Tetragonal HfTiCo2Pd2In2 from first principles

HfTiCo2Pd2In2 was modelled from HfCoPdIn (F-43m) by rearranging the Co and Pd atoms into a pattern of space group P4/nmm, then making a 1 + 1 superlattice of Hf and Ti (001) planes.

How was it computed?
VASP relaxed the cell in PBEsol, with PBE PAW potentials (Ti_sv, Co, Pd, In_d, Hf_pv), a 450 eV cutoff, Gaussian smearing of 0.1 eV. That geometry also served for r2SCAN (VASP). A copy was also relaxed with the machine-learned potential PET-OMat-S.

Computing times, on virtual CPUs of a shared Intel Xeon server
Method | k-points | One run
PBEsol (VASP) | 8×8×6 | not given
r2SCAN (VASP) | 8×8×6 | not given
v2-sregTM (VASP) | 8×8×6 | not given
PET-OMat-S | n/a | under 1 s on 1 CPU
PBEsol+DMFT (w2dynamics) | 8×8×6 | 18 min on 8 CPUs
One run is the wall time to compute the 8-atom cell from scratch, at fixed geometry with those k-points, plus any analysis of its bands, orbitals and charges, which differs between methods. DMFT's k-points and times are for primitive cells, which can have fewer atoms, and one run covers its bands and all the iterations of its loop.

Bulk HfTiCo2Pd2In2 (1 + 1 superlattice) was computed with parallel spins. At its relaxed geometry under PBEsol, one antiparallel start ends about 45 meV per magnetic atom higher, and no other order was tried.

Where are the atoms?
The crystal is tetragonal (P4mm). Its primitive cell in POSCAR format:
HfTiCo2Pd2In2
1.0
4.2453 0 0
0 4.2453 0
0 0 6.7857
Co Pd In Ti Hf
2 2 2 1 1
Direct
0.5 0 0.7591
0 0.5 0.7591
0 0.5 0.2441
0.5 0 0.2441
0 0 0.5162
0.5 0.5 0.988
0 0 0.9661
0.5 0.5 0.5233

What is known of its stability?
At 0 K, PET-OMat-S finds no imaginary vibration in a supercell of 64 atoms.

What does the calculation predict?
Property | Method and value
Formation energy (eV/atom) | PBEsol gives −0.486, PET-OMat-S gives −0.447
Spin moment per atom (μB) | PBEsol gives 0.14, r2SCAN gives 0.26
Volume per atom (Å³) | PBEsol gives 15.29, PET-OMat-S gives 15.98
Bulk modulus (GPa) | PET-OMat-S gives 141

It has no band gap in PBEsol. r2SCAN-L in the program VASP has no result, as it failed a test of convergence. Dynamical mean-field theory (PBEsol+DMFT in w2dynamics; U = 7.3 eV and J = 0.88 eV on Co d; U = 5.1 eV and J = 0.7 eV on Pd d; U = 3.7 eV and J = 0.57 eV on Ti d) describes the paramagnet at 600 K. Such results depend on U and J. The paramagnet is a metal whose quasiparticles are damped, so its mass enhancement is rough. It has a mass enhancement of 1.7 and no large unscreened d moment.